Computed properties of In3GaSbN3 (Pm)

In3GaSbN3 was modelled from In3GaN4 (Pm; itself made from InN by substitution) by replacing 25% of the N by Sb in an ordered pattern.

Structure relaxed by PBEsol in a DFT program. Relaxed separately: the machine-learned potential PET-OMat-S.

Computing times, on virtual CPUs of a shared Intel Xeon (Granite Rapids) server
Method | k-points | One run
PBEsol | 6×10×6 | 3.6 min on 1 CPU
r2SCAN | 6×10×6 | 3.7 min on 1 CPU
HSE06 | 4×6×3 | 4.5 min on 2 CPUs
PET-OMat-S | n/a | under 1 s on 1 CPU
One run is the wall time to compute the 8-atom cell from scratch, at fixed geometry with those k-points, plus any analysis of its bands, orbitals and charges, which differs between methods.

An atom moved by 1.1 Å as the cell relaxed, so its bonds may not be those that it was built with. The cell's proportions changed by 48% as it relaxed. The density of states is a broadened average over interpolated bands, and can be 20% or more from the value at the Fermi level itself.

data_In3GaSbN3
_symmetry_space_group_name_H-M 'Pm'
_symmetry_Int_Tables_number 6
_cell_length_a 5.645
_cell_length_b 3.32
_cell_length_c 7.808
_cell_angle_alpha 90
_cell_angle_beta 106.61
_cell_angle_gamma 90
loop_
_atom_site_label
_atom_site_fract_x
_atom_site_fract_y
_atom_site_fract_z
Sb1 0.2669 0.5 0.9619
N1 0.6438 0 0.595
N2 0.0776 0 0.32
N3 0.512 0.5 0.2369
Ga1 0.4342 0 0.3503
In1 0.6353 0.5 0.767
In2 0.0373 0 0.5896
In3 0.8729 0.5 0.1793

Method | Formation energy (eV/atom) | Volume per atom (Å³) | Bulk modulus (GPa) | Density of states within 0.4 eV of E_F (states/eV per atom)
PBEsol | 0.080 | 17.53 | n/a | 0.22
PET-OMat-S | 0.099 | 18.33 | 73 | n/a

It has no band gap in PBEsol.

At 0 K, PET-OMat-S finds it unstable, with imaginary vibration in a supercell of 64 atoms (down to 79i cm⁻¹). In PBEsol it is unstable against its elements.